Relaxed structures: SrCaCu4O4

Shear strain was applied to SrCaCu4O4 between [100] and [001]. The strain is the decrease of the right angle between them, in hundredths of a radian. Only the atoms relaxed in the strained cells.

SrCaCu4O4 (I-4m2), relaxed in PBEsol (Quantum ESPRESSO):
{"group": "I-4m2", "cell": {"a": 5.32, "c": 9.586}, "sites": [["Ca", "2d", 0, 0.5, 0.75], ["Cu", "8i", 0, 0.2478, 0.1168], ["O", "4e", 0, 0, 0.249], ["O", "4f", 0, 0.5, 0.5145], ["Sr", "2b", 0, 0, 0.5]]}

SrCaCu4O4 (I-4m2), +2.25% shear strain between [100] and [001], relaxed in HSE06 (VASP) (doubtful: the cells may differ in a second way, such as a distortion that only some of them made, so their differences needn't come from the stated change):
{"group": "Cm", "cell": {"a": 10.963, "b": 5.419, "c": 5.419, "beta": 118.33}, "sites": [["Ca", "2a", 0.2501, 0.5, 0.2673], ["Cu", "2a", 0.1173, 0, 0.3644], ["Cu", "2a", 0.12, 0, 0.8685], ["Cu", "4b", 0.3811, 0.2508, 0.8812], ["O", "2a", 0.0117, 0.5, 0.0244], ["O", "2a", 0.2485, 0, 0.2435], ["O", "2a", 0.2522, 0.5, 0.7222], ["O", "2a", 0.488, 0.5, 0.4919], ["Sr", "2a", 0.5, 0, 0.5055]]}

SrCaCu4O4 (I-4m2), +2.25% shear strain between [100] and [001], relaxed in PBEsol (Quantum ESPRESSO):
{"group": "Cm", "cell": {"a": 10.858, "b": 5.32, "c": 5.32, "beta": 118.04}, "sites": [["Ca", "2a", 0.25, 0.5, 0.253], ["Cu", "2a", 0.1156, 0, 0.3609], ["Cu", "2a", 0.1182, 0, 0.8676], ["Cu", "4b", 0.3831, 0.2521, 0.8846], ["O", "2a", 0.0143, 0.5, 0.0211], ["O", "2a", 0.2491, 0, 0.2437], ["O", "2a", 0.2511, 0.5, 0.7411], ["O", "2a", 0.4857, 0.5, 0.4895], ["Sr", "2a", 0.4999, 0, 0.504]]}

SrCaCu4O4 (I-4m2), +2.25% shear strain between [100] and [001], relaxed in r2SCAN (VASP):
{"group": "Cm", "cell": {"a": 10.958, "b": 5.365, "c": 5.365, "beta": 118.02}, "sites": [["Ca", "2a", 0.25, 0.5, 0.2583], ["Cu", "2a", 0.1152, 0, 0.3598], ["Cu", "2a", 0.1183, 0, 0.8677], ["Cu", "4b", 0.3832, 0.2524, 0.8843], ["O", "2a", 0.0133, 0.5, 0.0223], ["O", "2a", 0.2482, 0, 0.243], ["O", "2a", 0.2521, 0.5, 0.7346], ["O", "2a", 0.4866, 0.5, 0.4905], ["Sr", "2a", 0.5, 0, 0.5051]]}

SrCaCu4O4 (I-4m2), +4.5% shear strain between [100] and [001], relaxed in HSE06 (VASP) (doubtful: the cells may differ in a second way, such as a distortion that only some of them made, so their differences needn't come from the stated change):
{"group": "Cm", "cell": {"a": 10.857, "b": 5.419, "c": 5.42, "beta": 117.34}, "sites": [["Ca", "2a", 0.25, 0.5, 0.2271], ["Cu", "2a", 0.1176, 0, 0.8665], ["Cu", "2a", 0.1189, 0, 0.3665], ["Cu", "4b", 0.3818, 0.2506, 0.8852], ["O", "2a", 0.0125, 0.5, 0.0106], ["O", "2a", 0.2483, 0, 0.2376], ["O", "2a", 0.2518, 0.5, 0.7768], ["O", "2a", 0.4872, 0.5, 0.4932], ["Sr", "2a", 0.5, 0, 0.5013]]}

SrCaCu4O4 (I-4m2), +4.5% shear strain between [100] and [001], relaxed in PBEsol (Quantum ESPRESSO):
{"group": "Cm", "cell": {"a": 10.754, "b": 5.32, "c": 5.321, "beta": 117.05}, "sites": [["Ca", "2a", 0.2501, 0.5, 0.2463], ["Cu", "2a", 0.1154, 0, 0.3594], ["Cu", "2a", 0.1182, 0, 0.8663], ["Cu", "4b", 0.3832, 0.2522, 0.8862], ["O", "2a", 0.0143, 0.5, 0.0228], ["O", "2a", 0.2492, 0, 0.2382], ["O", "2a", 0.2511, 0.5, 0.7461], ["O", "2a", 0.4855, 0.5, 0.493], ["Sr", "2a", 0.4998, 0, 0.5056]]}

SrCaCu4O4 (I-4m2), +4.5% shear strain between [100] and [001], relaxed in r2SCAN (VASP):
{"group": "Cm", "cell": {"a": 10.853, "b": 5.365, "c": 5.366, "beta": 117.02}, "sites": [["Ca", "2a", 0.2501, 0.5, 0.2452], ["Cu", "2a", 0.1156, 0, 0.3598], ["Cu", "2a", 0.1177, 0, 0.8664], ["Cu", "4b", 0.3834, 0.2524, 0.8863], ["O", "2a", 0.0135, 0.5, 0.0212], ["O", "2a", 0.2483, 0, 0.2373], ["O", "2a", 0.2519, 0.5, 0.7492], ["O", "2a", 0.4863, 0.5, 0.4934], ["Sr", "2a", 0.4998, 0, 0.505]]}

SrCaCu4O4 (I-4m2), +6.75% shear strain between [100] and [001], relaxed in HSE06 (VASP) (doubtful: the cells may differ in a second way, such as a distortion that only some of them made, so their differences needn't come from the stated change):
{"group": "Cm", "cell": {"a": 10.752, "b": 5.419, "c": 5.422, "beta": 116.34}, "sites": [["Ca", "2a", 0.25, 0.5, 0.2246], ["Cu", "2a", 0.1177, 0, 0.8654], ["Cu", "2a", 0.1186, 0, 0.365], ["Cu", "4b", 0.3821, 0.2506, 0.8865], ["O", "2a", 0.0127, 0.5, 0.0141], ["O", "2a", 0.2484, 0, 0.2325], ["O", "2a", 0.2518, 0.5, 0.7759], ["O", "2a", 0.4869, 0.5, 0.4962], ["Sr", "2a", 0.4999, 0, 0.5031]]}

SrCaCu4O4 (I-4m2), +6.75% shear strain between [100] and [001], relaxed in PBEsol (Quantum ESPRESSO):
{"group": "Cm", "cell": {"a": 10.65, "b": 5.32, "c": 5.323, "beta": 116.04}, "sites": [["Ca", "2a", 0.2502, 0.5, 0.2444], ["Cu", "2a", 0.1148, 0, 0.3568], ["Cu", "2a", 0.1189, 0, 0.8649], ["Cu", "4b", 0.3832, 0.2524, 0.8877], ["O", "2a", 0.0141, 0.5, 0.0265], ["O", "2a", 0.2494, 0, 0.233], ["O", "2a", 0.2512, 0.5, 0.7446], ["O", "2a", 0.4854, 0.5, 0.4965], ["Sr", "2a", 0.4996, 0, 0.508]]}

SrCaCu4O4 (I-4m2), +6.75% shear strain between [100] and [001], relaxed in r2SCAN (VASP):
{"group": "Cm", "cell": {"a": 10.748, "b": 5.365, "c": 5.368, "beta": 116.02}, "sites": [["Ca", "2a", 0.2501, 0.5, 0.2339], ["Cu", "2a", 0.1163, 0, 0.3603], ["Cu", "2a", 0.1168, 0, 0.8653], ["Cu", "4b", 0.3837, 0.2525, 0.8878], ["O", "2a", 0.0137, 0.5, 0.0204], ["O", "2a", 0.2484, 0, 0.2318], ["O", "2a", 0.2518, 0.5, 0.7615], ["O", "2a", 0.4859, 0.5, 0.4962], ["Sr", "2a", 0.4997, 0, 0.505]]}
